Crystal record: Cd3Hg3P4 (P-42m)

This crystal was built from Cd3Zn3P4 (P-42m; itself made from Zn3P2 by substitution) by replacing Zn by Hg.

We optimised the atoms and lattice with plane-wave PBE in VASP, keeping the symmetry. We then ran r2SCAN (VASP) on the result. For comparison we relaxed it with the machine-learned potential PET-OMat-S.

Computing times, on virtual CPUs of a shared server
Method | k-points | One run
PBE (VASP) | 5×5×5 | 2.6 min on 1 CPU
r2SCAN (VASP) | 5×5×5 | 8.5 min on 2 CPUs
PET-OMat-S | n/a | under 1 s on 1 CPU
One run is the wall time to compute the 10-atom cell from scratch, at fixed geometry with those k-points, plus any analysis of its bands, orbitals and charges, which differs between methods.

A machine-learned potential finds that this structure, once disturbed, distorts and gains at least 194 meV per atom. The density of states is a broadened average over interpolated bands, and can be 20% or more from the value at the Fermi level itself. The formation energy's elemental references include orthorhombic P.

Property | PBE | PET-OMat-S | r2SCAN
Formation energy (eV/atom) | 0.305 | 0.294 | n/a
Volume per atom (Å³) | 25.23 | 25.32 | n/a
Density of states at E_F (states/eV per atom) | 0.28 | n/a | 0.22

It has no band gap in PBE.

At 0 K, PET-OMat-S finds it unstable, with imaginary vibration at the zone centre (down to 46i cm⁻¹). In PBE it is unstable against its elements.

The crystal is tetragonal (P-42m). Its primitive cell in POSCAR format:
Cd3Hg3P4
1.0
6.3474 0 0
0 6.3474 0
0 0 6.2611
P Hg Cd
4 3 3
Direct
0.2497 0.7503 0.244
0.7503 0.7503 0.756
0.2497 0.2497 0.756
0.7503 0.2497 0.244
0.5 0 0.5
0 0.5 0.5
0 0 0.5
0 0.5 0
0.5 0 0
0.5 0.5 0